TaVSn2Se8 (P-1)

This crystal was modelled from TaSnSe4 (C2/m) by replacing 50% of the Ta by V in an ordered pattern.

r2SCAN+D3(BJ): meta-GGA DFT (our DFT code), gave the structure
HSE06+D3(BJ): hybrid DFT (our DFT code), relaxed for itself
rVV10: plane-wave DFT (our DFT code), relaxed for itself

Computing times, on virtual CPUs of a shared AMD EPYC server
Method | k-points | One run
r2SCAN+D3(BJ) (our DFT code) | 5×5×5 | 4.3 min on 4 CPUs
r2SCAN+D3(BJ) (VASP) | 5×5×5 | not given
rVV10 (our DFT code) | 5×5×5 | 3.1 min on 2 CPUs
MS-B86bl (VASP) | 5×5×5 | not given
r2SCAN+D3(BJ)-ATM (our DFT code) | 5×5×5 | 3.9 min on 4 CPUs
HISS (our DFT code) | 5×5×5 | 2.2 min on 16 CPUs
HSE06+D3(BJ) (our DFT code) | 5×5×5 | 2 min on 16 CPUs
PBEsol+DMFT (w2dynamics) | 6×6×6 | not given
One run is the wall time to compute the 12-atom cell from scratch, at fixed geometry with those k-points, plus any analysis of its bands, orbitals and charges, which differs between methods. DMFT's k-points and times are for primitive cells, which can have fewer atoms, and one run covers its bands and all the iterations of its loop.

r2SCAN+D3(BJ) tends to overstate a metal's moments. HSE06+D3(BJ) (our DFT code): In tests on layered crystals, this functional made a layer's own lattice about 1% too small, and put the layers about 3% too close. HSE06+D3(BJ) tends to make a metal's bands too wide and its moments too large, so a GGA is often nearer to measurement. The density of states is a broadened average over interpolated bands, and can be 20% or more from the value at the Fermi level itself. Bulk TaVSn2Se8 was computed with parallel spins. At its relaxed geometry under rVV10, the lower of two antiparallel starts ends within 15 meV per magnetic atom, so the true order is left open. That test may not hold for r2SCAN+D3(BJ), which finds much larger moments. A review of the runs doubts the density of states from r2SCAN+D3(BJ) (our DFT code), MS-B86bl (VASP) and r2SCAN+D3(BJ)-ATM (our DFT code), as the average over energy may be far from the value at the Fermi level itself, and can even change the other way.

The crystal is triclinic (P-1). Its primitive cell in POSCAR format:
TaVSn2Se8
1.0
-3.8216 1.8406 -5.7465
-6.8691 -1.8261 0.1299
-0.0085 7.3347 -0.0037
Se Sn V Ta
8 2 1 1
Direct
0.5324 0.2192 0.1744
0.5315 0.2199 0.6704
0.4685 0.7801 0.3296
0.4676 0.7808 0.8256
0.9398 0.3208 0.8441
0.941 0.3055 0.3414
0.059 0.6945 0.6586
0.0602 0.6792 0.1559
0 0 0
0 0 0.5
0.5 0.5 0.5
0.5 0.5 0

Method | Formation energy (eV/atom) | Spin moment per atom (μB) | Volume per atom (Å³) | Density of states within 0.4 eV of E_F (states/eV per atom)
r2SCAN+D3(BJ) | −0.626 | 0.15 | 24.43 | 0.36
HSE06+D3(BJ) | −0.641 | 0.16 | 22.91 | 0.11
rVV10 | −0.461 | 0.11 | 25.02 | 0.51

It has no band gap in r2SCAN+D3(BJ), and the states at the Fermi level are mainly Se p and V d. It has none in HSE06+D3(BJ) either. Dynamical mean-field theory (PBEsol+DMFT in w2dynamics; U = 4.9 eV and J = 0.64 eV on V d; a static U of 3 eV on Se p) describes the paramagnet at 600 K. Such results depend on U and J, and some true Mott insulators stay metals. The paramagnet is a bad metal, in which d electrons of V scatter too strongly to form quasiparticles, so it has no mass enhancement. It has unscreened d moments of up to 1.8 μB.

At 0 K, rVV10 finds it unstable, with imaginary vibration at the zone centre (down to 72i cm⁻¹).